Crystal record: Ta4ZnGaC2 (P-6m2)

The starting structure is a calculated one from the Open Quantum Materials Database.

Our DFT code relaxed the cell in r2SCAN, with our DFT code's soft PAW datasets, plane waves to 500 eV, Gaussian smearing of 0.1 eV. A copy was also relaxed with PBEsol (our DFT code) and the machine-learned potential SevenNet-l3i5.

Computing times, on virtual CPUs of a shared AMD EPYC server
Method | k-points | One run
r2SCAN (our DFT code) | 14×14×3 | 48 s on 1 CPU
r2SCAN (VASP) | 14×14×3 | not given
PBEsol (our DFT code) | 14×14×3 | 52 s on 1 CPU
r2SCAN+SOC (our DFT code) | 14×14×3 | 97 s on 1 CPU
HSE06 (our DFT code) | 13×13×3 | 36 s on 8 CPUs
HISS+SOC (our DFT code) | 13×13×3 | 2.5 min on 16 CPUs
SevenNet-l3i5 | n/a | under 1 s on 1 CPU
One run is the wall time to compute the 8-atom cell from scratch, at fixed geometry with those k-points, plus any analysis of its bands, orbitals and charges, which differs between methods.

The formation energy's elemental references include diamond-cubic C. The density of states is a broadened average over interpolated bands, and can be 20% or more from the value at the Fermi level itself.

The crystal is hexagonal (P-6m2). Its primitive cell in POSCAR format:
Ta4ZnGaC2
1.0
3.1112 0 0
-1.5556 2.6944 0
0 0 13.5722
C Zn Ga Ta
2 1 1 4
Direct
0.6667 0.3333 0.2497
0.6667 0.3333 0.7503
0 0 0
0.3333 0.6667 0.5
0 0 0.3408
0 0 0.6592
0.3333 0.6667 0.1614
0.3333 0.6667 0.8386

Property | Method and value
Formation energy (eV/atom) | r2SCAN gives −0.534, PBEsol gives −0.514, SevenNet-l3i5 gives −0.469
Volume per atom (Å³) | r2SCAN gives 14.22, PBEsol gives 14.03, SevenNet-l3i5 gives 14.34
Bulk modulus (GPa) | PBEsol gives 200, SevenNet-l3i5 gives 193
Density of states at E_F (states/eV per atom) | r2SCAN gives 0.34, PBEsol gives 0.34
Shear modulus (GPa) | PBEsol gives 118, SevenNet-l3i5 gives 81
Debye temperature from elasticity (K) | PBEsol gives 412, SevenNet-l3i5 gives 345
Highest phonon at Γ (cm⁻¹) | PBEsol gives 698, SevenNet-l3i5 gives 592

It has no band gap in r2SCAN, and the states at the Fermi level are mainly Ta d. It has none in HSE06 or HISS+SOC either.

At 0 K, PBEsol finds no imaginary vibration at the zone centre.